Relaxed structures: CaCl2

The outermost plane of Cl on both faces of a (111) film of CaCl2 was replaced by F, Br or I. The film has 6 atoms in its cell. They relaxed, at the in-plane lattice that an earlier step gave it.

A (111) film of CaCl2, about 8 Å thick, relaxed in PBEsol (Quantum ESPRESSO):
6
Lattice="4.6839 0 0 -2.3419 4.0563 0 0 0 18.7355" pbc="T T F"
Cl 0 0 6.412
Ca 0 2.704 7.495
Cl 2.342 1.352 8.416
Cl 0 2.704 10.32
Ca 2.342 1.352 11.24
Cl 0 0 12.323

A (111) film of CaCl2, about 8 Å thick, with F for the outermost Cl, relaxed in PBEsol (Quantum ESPRESSO):
6
Lattice="4.6839 0 0 -2.3419 4.0563 0 0 0 18.9121" pbc="T T F"
F 0 0 7.099
Ca 0 2.704 7.706
Cl 2.342 1.352 8.437
Cl 0 2.704 10.475
Ca 2.342 1.352 11.206
F 0 0 11.813

A (111) film of CaCl2, about 8 Å thick, with Br for the outermost Cl, relaxed in PBEsol (Quantum ESPRESSO):
6
Lattice="4.6839 0 0 -2.3419 4.0563 0 0 0 18.9121" pbc="T T F"
Br 0 0 6.25
Ca 0 2.704 7.569
Cl 2.342 1.352 8.503
Cl 0 2.704 10.409
Ca 2.342 1.352 11.343
Br 0 0 12.662

A (111) film of CaCl2, about 8 Å thick, with I for the outermost Cl, relaxed in PBEsol (Quantum ESPRESSO):
6
Lattice="4.6839 0 0 -2.3419 4.0563 0 0 0 18.9121" pbc="T T F"
I 0 0 5.891
Ca 0 2.704 7.561
Cl 2.342 1.352 8.497
Cl 0 2.704 10.415
Ca 2.342 1.352 11.352
I 0 0 13.021
